Relaxed structures: YNpSb2

In YNpSb2, one Np atom in 8 was replaced by Zr, Nb or La. All runs used one cell of 32 atoms, in which the atoms and the lattice relaxed.

Zr substituting for Np in YNpSb2 (P4/mmm), 1 in 8, spin-polarized, relaxed in PBEsol:
{"group": "I4/mmm", "cell": {"a": 12.19, "c": 12.165}, "sites": [["Np", "2a", 0, 0, 0], ["Np", "4c", 0, 0.5, 0], ["Np", "8h", 0.2496, 0.2496, 0.5], ["Sb", "4d", 0, 0.5, 0.25], ["Sb", "4e", 0, 0, 0.2548], ["Sb", "8f", 0.25, 0.25, 0.25], ["Sb", "8i", 0, 0.2499, 0], ["Sb", "8j", 0, 0.2441, 0.5], ["Y", "16n", 0, 0.2494, 0.2504], ["Zr", "2b", 0, 0, 0.5]]}

Zr substituting for Np in YNpSb2 (P4/mmm), 1 in 8, spin-polarized, relaxed in r2SCAN:
{"group": "I4/mmm", "cell": {"a": 12.495, "c": 12.496}, "sites": [["Np", "2a", 0, 0, 0], ["Np", "4c", 0, 0.5, 0], ["Np", "8h", 0.2494, 0.2494, 0.5], ["Sb", "4d", 0, 0.5, 0.25], ["Sb", "4e", 0, 0, 0.2579], ["Sb", "8f", 0.25, 0.25, 0.25], ["Sb", "8i", 0, 0.2497, 0], ["Sb", "8j", 0, 0.2414, 0.5], ["Y", "16n", 0, 0.25, 0.2501], ["Zr", "2b", 0, 0, 0.5]]}

Nb substituting for Np in YNpSb2 (P4/mmm), 1 in 8, spin-polarized, relaxed in PBEsol:
{"group": "I4/mmm", "cell": {"a": 12.16, "c": 12.138}, "sites": [["Nb", "2b", 0, 0, 0.5], ["Np", "2a", 0, 0, 0], ["Np", "4c", 0, 0.5, 0], ["Np", "8h", 0.2492, 0.2492, 0.5], ["Sb", "4d", 0, 0.5, 0.25], ["Sb", "4e", 0, 0, 0.2587], ["Sb", "8f", 0.25, 0.25, 0.25], ["Sb", "8i", 0, 0.2498, 0], ["Sb", "8j", 0, 0.2403, 0.5], ["Y", "16n", 0, 0.2492, 0.2505]]}

Nb substituting for Np in YNpSb2 (P4/mmm), 1 in 8, spin-polarized, relaxed in r2SCAN:
{"group": "I4/mmm", "cell": {"a": 12.476, "c": 12.487}, "sites": [["Nb", "2b", 0, 0, 0.5], ["Np", "2a", 0, 0, 0], ["Np", "4c", 0, 0.5, 0], ["Np", "8h", 0.2483, 0.2483, 0.5], ["Sb", "4d", 0, 0.5, 0.25], ["Sb", "4e", 0, 0, 0.2595], ["Sb", "8f", 0.25, 0.25, 0.25], ["Sb", "8i", 0, 0.2497, 0], ["Sb", "8j", 0, 0.24, 0.5], ["Y", "16n", 0, 0.2494, 0.2506]]}

La substituting for Np in YNpSb2 (P4/mmm), 1 in 8, spin-polarized, relaxed in PBEsol:
{"group": "I4/mmm", "cell": {"a": 12.283, "c": 12.249}, "sites": [["La", "2b", 0, 0, 0.5], ["Np", "2a", 0, 0, 0], ["Np", "4c", 0, 0.5, 0], ["Np", "8h", 0.2495, 0.2495, 0], ["Sb", "4d", 0, 0.5, 0.25], ["Sb", "4e", 0, 0, 0.2444], ["Sb", "8f", 0.25, 0.25, 0.25], ["Sb", "8i", 0, 0.2499, 0], ["Sb", "8j", 0, 0.2552, 0.5], ["Y", "16n", 0, 0.2501, 0.2498]]}
